Relaxed structures: ScTlS2

Films of ScTlS2 with (11-20) faces were cut to different thicknesses. Each has the bulk's composition, and bare surfaces. Indices refer to the conventional cell of the ordered crystal (P63/mmc). The in-plane lattice was held at the bulk's, and all atoms relaxed.

The (11-20) surface of ScTlS2 (P63/mmc), 3.8 Å film, relaxed in PBE (Quantum ESPRESSO):
16
Lattice="14.999 0 0 0 6.5881 0 0 0 14.9027" pbc="T T F"
Tl 11.249 0.56 6.294
Tl 3.75 6.028 6.294
S 1.48 1.563 6.4
S 6.02 1.563 6.4
S 8.979 5.025 6.4
S 13.52 5.025 6.4
Sc 0 3.294 7.323
Sc 7.5 3.294 7.323
Sc 0 0 7.579
Sc 7.5 0 7.579
S 8.979 1.731 8.503
S 13.52 1.731 8.503
S 1.48 4.857 8.503
S 6.02 4.857 8.503
Tl 3.75 2.734 8.609
Tl 11.249 3.854 8.609

The (11-20) surface of ScTlS2 (P63/mmc), 5.7 Å film, relaxed in PBE (Quantum ESPRESSO):
24
Lattice="14.999 0 0 0 6.5881 0 0 0 16.8055" pbc="T T F"
Tl 11.249 0.282 5.741
Tl 3.75 6.306 5.741
S 1.335 1.275 6.436
S 6.165 1.275 6.436
S 8.834 5.313 6.436
S 13.664 5.313 6.436
Sc 0 3.294 6.801
Sc 7.5 3.294 6.801
Sc 0 0 8.403
Sc 7.5 0 8.403
S 8.996 2.116 8.403
S 13.502 2.116 8.403
Tl 3.75 2.306 8.403
Tl 11.249 4.282 8.403
S 1.497 4.472 8.403
S 6.003 4.472 8.403
Sc 0 3.294 10.005
Sc 7.5 3.294 10.005
S 1.335 1.275 10.369
S 6.165 1.275 10.369
S 8.834 5.313 10.369
S 13.664 5.313 10.369
Tl 11.249 0.282 11.065
Tl 3.75 6.306 11.065

The (11-20) surface of ScTlS2 (P63/mmc), 7.6 Å film, relaxed in PBE (Quantum ESPRESSO):
32
Lattice="14.999 0 0 0 6.5881 0 0 0 18.7082" pbc="T T F"
Tl 11.249 0.493 6.004
Tl 3.75 6.096 6.004
S 1.348 1.3 6.404
S 6.151 1.3 6.404
S 8.848 5.288 6.404
S 13.651 5.288 6.404
Sc 0 3.294 6.966
Sc 7.5 3.294 6.966
Sc 0 0 8.156
Sc 7.5 0 8.156
Tl 3.75 2.37 8.23
Tl 11.249 4.218 8.23
S 8.965 2.104 8.482
S 13.534 2.104 8.482
S 1.465 4.484 8.482
S 6.034 4.484 8.482
S 1.465 1.19 10.226
S 6.034 1.19 10.226
S 8.965 5.398 10.226
S 13.534 5.398 10.226
Tl 11.249 0.924 10.479
Tl 3.75 5.664 10.479
Sc 0 3.294 10.552
Sc 7.5 3.294 10.552
Sc 0 0 11.742
Sc 7.5 0 11.742
S 8.848 1.994 12.304
S 13.651 1.994 12.304
S 1.348 4.594 12.304
S 6.151 4.594 12.304
Tl 3.75 2.802 12.704
Tl 11.249 3.787 12.704

The (11-20) surface of ScTlS2 (P63/mmc), 9.5 Å film, relaxed in PBE (Quantum ESPRESSO):
40
Lattice="14.999 0 0 0 6.5881 0 0 0 20.6109" pbc="T T F"
Tl 11.249 0.331 5.729
Tl 3.75 6.258 5.729
S 1.361 1.287 6.43
S 6.139 1.287 6.43
S 8.86 5.301 6.43
S 13.639 5.301 6.43
Sc 0 3.294 6.879
Sc 7.5 3.294 6.879
Sc 0 0 8.319
Sc 7.5 0 8.319
Tl 3.75 2.266 8.322
Tl 11.249 4.322 8.322
S 8.97 2.145 8.441
S 13.529 2.145 8.441
S 1.47 4.443 8.441
S 6.029 4.443 8.441
Tl 11.249 0.932 10.305
S 1.363 1.096 10.305
S 6.136 1.096 10.305
Sc 0 3.294 10.305
Sc 7.5 3.294 10.305
S 8.863 5.492 10.305
S 13.636 5.492 10.305
Tl 3.75 5.656 10.305
S 8.97 2.145 12.17
S 13.529 2.145 12.17
S 1.47 4.443 12.17
S 6.029 4.443 12.17
Sc 0 0 12.292
Sc 7.5 0 12.292
Tl 3.75 2.266 12.289
Tl 11.249 4.322 12.289
Sc 0 3.294 13.732
Sc 7.5 3.294 13.732
S 1.361 1.287 14.18
S 6.139 1.287 14.18
S 8.86 5.301 14.18
S 13.639 5.301 14.18
Tl 11.249 0.331 14.882
Tl 3.75 6.258 14.882
